Relaxed structures: WMoSi3C5

In WMoSi3C5, every W atom was replaced by Cr, Nb or Ta. Each began in the structure of WMoSi3C5, and the atoms and the lattice relaxed within its symmetry.

WMoSi3C5 (R3m), relaxed in PBEsol (VASP):
{"group": "R3m", "cell": {"a": 3.086, "c": 41.025}, "sites": [["C", "3a", 0, 0, 0.0009], ["C", "3a", 0, 0, 0.1362], ["C", "3a", 0, 0, 0.3958], ["C", "3a", 0, 0, 0.6063], ["C", "3a", 0, 0, 0.8639], ["Mo", "3a", 0, 0, 0.4468], ["Si", "3a", 0, 0, 0.0478], ["Si", "3a", 0, 0, 0.1837], ["Si", "3a", 0, 0, 0.6527], ["W", "3a", 0, 0, 0.9158]]}

CrMoSi3C5 (R3m), spin-polarized, relaxed in PBEsol (VASP):
{"group": "R3m", "cell": {"a": 3.096, "c": 39.599}, "sites": [["C", "3a", 0, 0, 0.0018], ["C", "3a", 0, 0, 0.1325], ["C", "3a", 0, 0, 0.3984], ["C", "3a", 0, 0, 0.6048], ["C", "3a", 0, 0, 0.8619], ["Cr", "3a", 0, 0, 0.0821], ["Mo", "3a", 0, 0, 0.5518], ["Si", "3a", 0, 0, 0.3506], ["Si", "3a", 0, 0, 0.8128], ["Si", "3a", 0, 0, 0.9532]]}

NbMoSi3C5 (R3m), relaxed in r2SCAN (VASP):
{"group": "R3m", "cell": {"a": 3.141, "c": 40.871}, "sites": [["C", "3a", 0, 0, 0.1366], ["C", "3a", 0, 0, 0.3933], ["C", "3a", 0, 0, 0.6047], ["C", "3a", 0, 0, 0.8641], ["C", "3a", 0, 0, 0.9994], ["Mo", "3a", 0, 0, 0.5528], ["Nb", "3a", 0, 0, 0.0831], ["Si", "3a", 0, 0, 0.3473], ["Si", "3a", 0, 0, 0.8164], ["Si", "3a", 0, 0, 0.9521]]}

TaMoSi3C5 (R3m), relaxed in PBEsol (VASP):
{"group": "R3m", "cell": {"a": 3.134, "c": 40.742}, "sites": [["C", "3a", 0, 0, 0.0005], ["C", "3a", 0, 0, 0.1359], ["C", "3a", 0, 0, 0.3955], ["C", "3a", 0, 0, 0.6063], ["C", "3a", 0, 0, 0.8637], ["Mo", "3a", 0, 0, 0.4471], ["Si", "3a", 0, 0, 0.048], ["Si", "3a", 0, 0, 0.1837], ["Si", "3a", 0, 0, 0.6526], ["Ta", "3a", 0, 0, 0.9167]]}
